Relaxed structures: BaSrFeBiO6

Hydrostatic pressure was applied to BaSrFeBiO6. The atoms and the lattice relaxed at each pressure.

BaSrFeBiO6 (F-43m), at 2 GPa, spin-polarized, not the ground state, relaxed in PBEsol:
{"group": "F-43m", "cell": {"a": 8.142}, "sites": [["Ba", "4c", 0.25, 0.25, 0.25], ["Bi", "4a", 0, 0, 0], ["Fe", "4b", 0, 0, 0.5], ["O", "24f", 0, 0, 0.2713], ["Sr", "4d", 0.25, 0.25, 0.75]]}

BaSrFeBiO6 (F-43m), at 4 GPa, spin-polarized, not the ground state, relaxed in PBEsol:
{"group": "F-43m", "cell": {"a": 8.103}, "sites": [["Ba", "4d", 0.25, 0.25, 0.75], ["Bi", "4a", 0, 0, 0], ["Fe", "4b", 0, 0, 0.5], ["O", "24f", 0, 0, 0.2712], ["Sr", "4c", 0.25, 0.25, 0.25]]}

BaSrFeBiO6 (F-43m), at 6 GPa, spin-polarized, not the ground state, relaxed in PBEsol:
{"group": "F-43m", "cell": {"a": 8.067}, "sites": [["Ba", "4c", 0.25, 0.25, 0.25], ["Bi", "4a", 0, 0, 0], ["Fe", "4b", 0, 0, 0.5], ["O", "24f", 0, 0, 0.2709], ["Sr", "4d", 0.25, 0.25, 0.75]]}

BaSrFeBiO6 (F-43m), at 8 GPa, spin-polarized, not the ground state, relaxed in PBEsol:
{"group": "F-43m", "cell": {"a": 8.032}, "sites": [["Ba", "4d", 0.25, 0.25, 0.75], ["Bi", "4a", 0, 0, 0], ["Fe", "4b", 0, 0, 0.5], ["O", "24f", 0, 0, 0.2705], ["Sr", "4c", 0.25, 0.25, 0.25]]}
